Relaxed structures: Ag2Cu3Zn

In Ag2Cu3Zn, every Cu atom was replaced by Rh or Pt. Each began in the structure of Ag2Cu3Zn, and the atoms and the lattice relaxed within its symmetry.

Ag2Cu3Zn (P4/mmm), relaxed in LDA (Quantum ESPRESSO):
{"group": "P4/mmm", "cell": {"a": 2.733, "c": 10.393}, "sites": [["Ag", "2g", 0, 0, 0.1737], ["Cu", "1c", 0.5, 0.5, 0], ["Cu", "2h", 0.5, 0.5, 0.3496], ["Zn", "1b", 0, 0, 0.5]]}

Ag2Cu3Zn (P4/mmm), relaxed in HSE06 (our DFT code):
{"group": "P4/mmm", "cell": {"a": 2.819, "c": 10.803}, "sites": [["Ag", "2g", 0, 0, 0.1742], ["Cu", "1c", 0.5, 0.5, 0], ["Cu", "2h", 0.5, 0.5, 0.3491], ["Zn", "1b", 0, 0, 0.5]]}

Ag2Cu3Zn (P4/mmm), relaxed in optB88-vdW (CP2K):
{"group": "P4/mmm", "cell": {"a": 2.85, "c": 10.842}, "sites": [["Ag", "2g", 0, 0, 0.1737], ["Cu", "1c", 0.5, 0.5, 0], ["Cu", "2h", 0.5, 0.5, 0.3496], ["Zn", "1b", 0, 0, 0.5]]}

Ag2Rh3Zn (P4/mmm), spin-polarized, relaxed in PBEsol (our DFT code):
{"group": "P4/mmm", "cell": {"a": 2.735, "c": 11.603}, "sites": [["Ag", "2g", 0, 0, 0.1752], ["Rh", "1c", 0.5, 0.5, 0], ["Rh", "2h", 0.5, 0.5, 0.351], ["Zn", "1b", 0, 0, 0.5]]}

Ag2Rh3Zn (P4/mmm), spin-polarized, relaxed in HSE06 (our DFT code) (doubtful):
{"group": "P4/mmm", "cell": {"a": 2.745, "c": 12.137}, "sites": [["Ag", "2g", 0, 0, 0.1761], ["Rh", "1c", 0.5, 0.5, 0], ["Rh", "2h", 0.5, 0.5, 0.3519], ["Zn", "1b", 0, 0, 0.5]]}

Ag2Pt3Zn (P4/mmm), relaxed in PBEsol (our DFT code):
{"group": "P4/mmm", "cell": {"a": 2.801, "c": 11.572}, "sites": [["Ag", "2g", 0, 0, 0.1742], ["Pt", "1c", 0.5, 0.5, 0], ["Pt", "2h", 0.5, 0.5, 0.3514], ["Zn", "1b", 0, 0, 0.5]]}

Ag2Pt3Zn (P4/mmm), relaxed in LDA (Quantum ESPRESSO):
{"group": "P4/mmm", "cell": {"a": 2.779, "c": 11.44}, "sites": [["Ag", "2g", 0, 0, 0.1742], ["Pt", "1c", 0.5, 0.5, 0], ["Pt", "2h", 0.5, 0.5, 0.3514], ["Zn", "1b", 0, 0, 0.5]]}

Ag2Pt3Zn (P4/mmm), relaxed in HSE06 (our DFT code):
{"group": "P4/mmm", "cell": {"a": 2.822, "c": 11.741}, "sites": [["Ag", "2g", 0, 0, 0.1751], ["Pt", "1c", 0.5, 0.5, 0], ["Pt", "2h", 0.5, 0.5, 0.3532], ["Zn", "1b", 0, 0, 0.5]]}

Ag2Pt3Zn (P4/mmm), relaxed in optB88-vdW (CP2K):
{"group": "P4/mmm", "cell": {"a": 2.847, "c": 11.941}, "sites": [["Ag", "2g", 0, 0, 0.1748], ["Pt", "1c", 0.5, 0.5, 0], ["Pt", "2h", 0.5, 0.5, 0.3525], ["Zn", "1b", 0, 0, 0.5]]}

Ag2Rh3Zn (P4/mmm), held on the lattice of Ag2Cu3Zn, spin-polarized, relaxed in r2SCAN (our DFT code):
{"group": "P4/mmm", "cell": {"a": 2.788, "c": 10.611}, "sites": [["Ag", "2g", 0, 0, 0.1763], ["Rh", "1c", 0.5, 0.5, 0], ["Rh", "2h", 0.5, 0.5, 0.3541], ["Zn", "1b", 0, 0, 0.5]]}

Ag2Rh3Zn (P4/mmm), held on the lattice of Ag2Cu3Zn, spin-polarized, relaxed in PBEsol (our DFT code):
{"group": "P4/mmm", "cell": {"a": 2.768, "c": 10.551}, "sites": [["Ag", "2g", 0, 0, 0.1753], ["Rh", "1c", 0.5, 0.5, 0], ["Rh", "2h", 0.5, 0.5, 0.3524], ["Zn", "1b", 0, 0, 0.5]]}

Ag2Rh3Zn (P4/mmm), held on the lattice of Ag2Cu3Zn, spin-polarized, relaxed in HSE06 (our DFT code) (doubtful):
{"group": "P4/mmm", "cell": {"a": 2.821, "c": 10.79}, "sites": [["Ag", "2g", 0, 0, 0.1775], ["Rh", "1c", 0.5, 0.5, 0], ["Rh", "2h", 0.5, 0.5, 0.356], ["Zn", "1b", 0, 0, 0.5]]}
